Relaxed structures: ScAlO3

The amount of C in ScAlO3 was varied, by putting it in place of one O atom (site 1 of 2) in cells of 40 and 20 atoms. In each cell the atoms and the lattice relaxed.

C substituting for O (site 1 of 2) in ScAlO3 (Pnma), 4.17% C, spin-polarized, relaxed in HSE06:
40
Lattice="-5.2162 0 -4.935 5.1979 0 -4.9157 0 -7.334 0" pbc="T T T"
O 0.232 -1.833 -9.227
O -1.053 -6.868 -8.346
O -1.053 -4.133 -8.346
Sc 0.31 -5.5 -7.539
Al -2.63 -3.664 -7.377
Al 2.577 -3.585 -7.384
Al 2.577 -0.082 -7.384
Al -2.63 -0.003 -7.377
Sc -0.38 -1.833 -7.255
C 2.457 -5.5 -6.853
O -2.867 -5.5 -6.786
O 1 -3.16 -6.425
O 1 -0.507 -6.425
O -1.593 -3.201 -5.884
O 3.642 -3.142 -5.875
O -1.593 -0.466 -5.884
O 3.642 -0.525 -5.875
O -0.234 -5.5 -5.553
Sc -2.976 -1.833 -5.069
Sc 2.243 -1.833 -5.015
Al -0.002 -3.659 -4.933
Al 5.188 -3.648 -4.922
Al -0.002 -0.008 -4.933
Al 5.188 -0.019 -4.922
Sc -2.254 -5.5 -4.786
Sc 2.966 -5.5 -4.698
O 0.232 -1.833 -4.311
O -3.647 -6.882 -3.998
O 1.575 -6.875 -3.963
O -3.647 -4.119 -3.998
O 1.575 -4.126 -3.963
O -1.016 -6.882 -3.437
O -1.016 -4.119 -3.437
O -2.365 -1.833 -3.096
O 2.831 -1.833 -3.045
Sc 0.323 -5.5 -2.579
Sc -0.348 -1.833 -2.34
O 1.022 -3.195 -1.504
O 1.022 -0.472 -1.504
O -0.263 -5.5 -0.601

C substituting for O (site 1 of 2) in ScAlO3 (Pnma), 4.17% C, spin-polarized, relaxed in PBEsol:
40
Lattice="-5.2206 0 -4.9259 5.2073 0 -4.9119 0 -7.3308 0" pbc="T T T"
O 0.237 -1.833 -9.208
O -1.045 -6.864 -8.327
O -1.045 -4.132 -8.327
Sc 0.327 -5.498 -7.526
Al -2.628 -7.329 -7.365
Al -2.628 -3.668 -7.365
Al 2.584 -3.583 -7.377
Al 2.584 -0.082 -7.377
Sc -0.384 -1.833 -7.245
C 2.469 -5.498 -6.852
O -2.87 -5.498 -6.764
O 1.001 -3.157 -6.424
O 1.001 -0.509 -6.424
O -1.595 -3.198 -5.868
O 3.644 -3.138 -5.862
O -1.595 -0.467 -5.868
O 3.644 -0.528 -5.862
O -0.231 -5.498 -5.547
Sc -2.983 -1.833 -5.067
Sc 2.242 -1.833 -5.008
Al 0.001 -3.658 -4.927
Al 5.194 -3.647 -4.917
Al 0.001 -0.007 -4.927
Al 5.194 -0.019 -4.917
Sc -2.249 -5.498 -4.767
Sc 2.969 -5.498 -4.711
O 0.234 -1.833 -4.301
O -3.645 -6.879 -3.999
O 1.582 -6.87 -3.964
O -3.645 -4.117 -3.999
O 1.582 -4.126 -3.964
O -1.011 -6.878 -3.423
O -1.011 -4.118 -3.423
O -2.363 -1.833 -3.101
O 2.834 -1.833 -3.045
Sc 0.331 -5.498 -2.575
Sc -0.35 -1.833 -2.336
O 1.019 -3.192 -1.507
O 1.019 -0.474 -1.507
O -0.265 -5.498 -0.606

C substituting for O (site 1 of 2) in ScAlO3 (Pnma), 4.17% C, spin-polarized, relaxed in r2SCAN:
40
Lattice="-5.2263 0 -4.9387 5.2108 0 -4.9223 0 -7.3323 0" pbc="T T T"
O 0.23 -1.833 -9.241
O -1.05 -6.873 -8.351
O -1.05 -4.125 -8.351
Sc 0.318 -5.499 -7.541
Al -2.633 -3.665 -7.384
Al 2.584 -3.584 -7.392
Al 2.584 -0.082 -7.392
Al -2.633 -0.001 -7.384
Sc -0.38 -1.833 -7.267
C 2.468 -5.499 -6.866
O -2.866 -5.499 -6.796
O 1.003 -3.164 -6.435
O 1.003 -0.502 -6.435
O -1.596 -3.207 -5.887
O 3.65 -3.146 -5.879
O -1.596 -0.459 -5.887
O 3.65 -0.52 -5.879
O -0.227 -5.499 -5.552
Sc -2.982 -1.833 -5.072
Sc 2.247 -1.833 -5.017
Al -0.002 -3.658 -4.938
Al 5.2 -3.648 -4.928
Al -0.002 -0.008 -4.938
Al 5.2 -0.018 -4.928
Sc -2.256 -5.499 -4.791
Sc 2.97 -5.499 -4.715
O 0.227 -1.833 -4.321
O -3.651 -6.887 -4.005
O 1.581 -6.88 -3.97
O -3.651 -4.111 -4.005
O 1.581 -4.119 -3.97
O -1.015 -6.887 -3.436
O -1.015 -4.112 -3.436
O -2.374 -1.833 -3.096
O 2.831 -1.833 -3.043
Sc 0.327 -5.499 -2.578
Sc -0.348 -1.833 -2.345
O 1.023 -3.2 -1.508
O 1.023 -0.466 -1.508
O -0.258 -5.499 -0.597

C substituting for O (site 1 of 2) in ScAlO3 (Pnma), 4.17% C, spin-polarized, relaxed in r2SCAN+D3(BJ)-ATM:
40
Lattice="-5.2174 0 -4.9279 5.2027 0 -4.9122 0 -7.3096 0" pbc="T T T"
O 0.228 -1.827 -9.223
O -1.046 -6.854 -8.331
O -1.046 -4.111 -8.331
Sc 0.321 -5.482 -7.524
Al -2.628 -3.654 -7.368
Al 2.58 -3.573 -7.377
Al 2.58 -0.082 -7.377
Al -2.628 -0.001 -7.368
Sc -0.381 -1.827 -7.253
C 2.466 -5.482 -6.852
O -2.859 -5.482 -6.783
O 1 -3.156 -6.424
O 1 -0.498 -6.424
O -1.595 -3.199 -5.872
O 3.642 -3.138 -5.864
O -1.595 -0.456 -5.872
O 3.642 -0.517 -5.864
O -0.225 -5.482 -5.538
Sc -2.979 -1.827 -5.062
Sc 2.242 -1.827 -5.005
Al -0.001 -3.647 -4.927
Al 5.192 -3.637 -4.918
Al -0.001 -0.008 -4.927
Al 5.192 -0.018 -4.918
Sc -2.25 -5.482 -4.781
Sc 2.967 -5.482 -4.708
O 0.225 -1.827 -4.314
O -3.643 -6.867 -3.998
O 1.58 -6.86 -3.964
O -3.643 -4.097 -3.998
O 1.58 -4.104 -3.964
O -1.012 -6.867 -3.426
O -1.012 -4.097 -3.426
O -2.371 -1.827 -3.089
O 2.824 -1.827 -3.035
Sc 0.329 -5.482 -2.572
Sc -0.349 -1.827 -2.341
O 1.02 -3.193 -1.507
O 1.02 -0.462 -1.507
O -0.255 -5.482 -0.594

C substituting for O (site 1 of 2) in ScAlO3 (Pnma), 8.33% C, spin-polarized, relaxed in HSE06:
20
Lattice="0.0208 0 4.9338 5.2051 0 0.0221 0 7.4538 0" pbc="T T T"
Sc 2.974 1.863 0.271
O 0.253 5.59 0.64
O 1.565 0.46 0.956
O 1.565 3.266 0.956
O 4.18 0.467 1.498
O 4.18 3.26 1.498
O 2.85 5.59 1.862
Sc 0.294 1.863 2.308
Al 2.588 3.81 2.492
Al 2.588 7.371 2.492
Sc 4.868 5.59 2.635
C 2.462 1.863 3.02
O 1.039 4.259 3.448
O 1.039 6.921 3.448
O 3.675 4.268 3.98
O 3.675 6.913 3.98
O 4.972 1.863 4.323
Sc 2.271 5.59 4.823
Al 5.224 3.758 4.943
Al 5.224 7.423 4.943

C substituting for O (site 1 of 2) in ScAlO3 (Pnma), 8.33% C, spin-polarized, relaxed in PBEsol:
20
Lattice="0.0156 0 4.9256 5.2095 0 0.0165 0 7.4504 0" pbc="T T T"
Sc 2.975 1.863 0.26
O 0.251 5.588 0.644
O 1.57 0.46 0.945
O 1.57 3.265 0.945
O 4.188 0.465 1.502
O 4.188 3.26 1.502
O 2.85 5.588 1.851
Sc 0.305 1.863 2.308
Al 2.589 3.804 2.484
Al 2.589 7.372 2.484
Sc 4.864 5.588 2.625
C 2.465 1.863 3.01
O 1.031 4.258 3.435
O 1.031 6.917 3.435
O 3.668 4.268 3.978
O 3.668 6.908 3.978
O 4.971 1.863 4.31
Sc 2.262 5.588 4.809
Al 5.22 3.755 4.93
Al 5.22 7.42 4.93

C substituting for O (site 1 of 2) in ScAlO3 (Pnma), 8.33% C, spin-polarized, relaxed in r2SCAN:
20
Lattice="0.0175 0 4.9383 5.2161 0 0.0186 0 7.4505 0" pbc="T T T"
Sc 2.978 1.863 0.259
O 0.246 5.588 0.635
O 1.571 0.452 0.951
O 1.571 3.273 0.951
O 4.192 0.458 1.502
O 4.192 3.267 1.502
O 2.848 5.588 1.867
Sc 0.299 1.863 2.316
Al 2.592 3.807 2.493
Al 2.592 7.369 2.493
Sc 4.876 5.588 2.63
C 2.469 1.863 3.016
O 1.036 4.251 3.446
O 1.036 6.924 3.446
O 3.677 4.26 3.985
O 3.677 6.915 3.985
O 4.986 1.863 4.33
Sc 2.271 5.588 4.828
Al 5.23 3.756 4.944
Al 5.23 7.42 4.944

C substituting for O (site 1 of 2) in ScAlO3 (Pnma), 8.33% C, spin-polarized, relaxed in r2SCAN+D3(BJ)-ATM:
20
Lattice="0.0169 0 4.9275 5.2076 0 0.0179 0 7.4262 0" pbc="T T T"
Sc 2.975 1.857 0.256
O 0.244 5.57 0.632
O 1.57 0.449 0.946
O 1.57 3.264 0.946
O 4.186 0.454 1.501
O 4.186 3.259 1.501
O 2.842 5.57 1.864
Sc 0.302 1.857 2.313
Al 2.588 3.794 2.486
Al 2.588 7.345 2.486
Sc 4.865 5.57 2.622
C 2.466 1.857 3.009
O 1.032 4.235 3.436
O 1.032 6.905 3.436
O 3.669 4.244 3.979
O 3.669 6.895 3.979
O 4.979 1.857 4.324
Sc 2.264 5.57 4.818
Al 5.221 3.743 4.933
Al 5.221 7.396 4.933
